Relaxed structures: HfNbO4

Biaxial strain was applied to HfNbO4 in the (001) plane. Positive strain is tensile. Indices refer to the conventional cell of the ordered crystal (Pmmn). On the tetragonal axes of the simpler crystal in which Nb and Hf aren't told apart, (001) is of the type {001}. The atoms and the rest of the lattice relaxed, so that the only stress is the imposed one.

HfNbO4 (Pmmn), +0.5% biaxial strain in the (001) plane, relaxed in PBE:
{"group": "Pmmn", "origin": 2, "cell": {"a": 3.592, "b": 3.61, "c": 10.357}, "sites": [["Hf", "2a", 0.25, 0.25, 0.6273], ["Nb", "2a", 0.25, 0.25, 0.1242], ["O", "2b", 0.25, 0.75, 0.2166], ["O", "2b", 0.25, 0.75, 0.471], ["O", "2b", 0.25, 0.75, 0.725], ["O", "2b", 0.25, 0.75, 0.9701]]}

HfNbO4 (Pmmn), +1% biaxial strain in the (001) plane, relaxed in PBE:
{"group": "Pmmn", "origin": 2, "cell": {"a": 3.61, "b": 3.628, "c": 10.331}, "sites": [["Hf", "2a", 0.25, 0.25, 0.6273], ["Nb", "2a", 0.25, 0.25, 0.1242], ["O", "2b", 0.25, 0.75, 0.2163], ["O", "2b", 0.25, 0.75, 0.4707], ["O", "2b", 0.25, 0.75, 0.7247], ["O", "2b", 0.25, 0.75, 0.9698]]}

HfNbO4 (Pmmn), +1.5% biaxial strain in the (001) plane, relaxed in PBE:
{"group": "Pmmn", "origin": 2, "cell": {"a": 3.628, "b": 3.646, "c": 10.307}, "sites": [["Hf", "2a", 0.25, 0.25, 0.6274], ["Nb", "2a", 0.25, 0.25, 0.1241], ["O", "2b", 0.25, 0.75, 0.2159], ["O", "2b", 0.25, 0.75, 0.4703], ["O", "2b", 0.25, 0.75, 0.7244], ["O", "2b", 0.25, 0.75, 0.9695]]}

HfNbO4 (Pmmn), +1.5% biaxial strain in the (001) plane, other dimensions held, relaxed in PBE:
{"group": "Pmmn", "origin": 2, "cell": {"a": 3.628, "b": 3.646, "c": 10.386}, "sites": [["Hf", "2a", 0.25, 0.25, 0.6273], ["Nb", "2a", 0.25, 0.25, 0.1244], ["O", "2b", 0.25, 0.75, 0.2148], ["O", "2b", 0.25, 0.75, 0.4691], ["O", "2b", 0.25, 0.75, 0.7231], ["O", "2b", 0.25, 0.75, 0.9679]]}
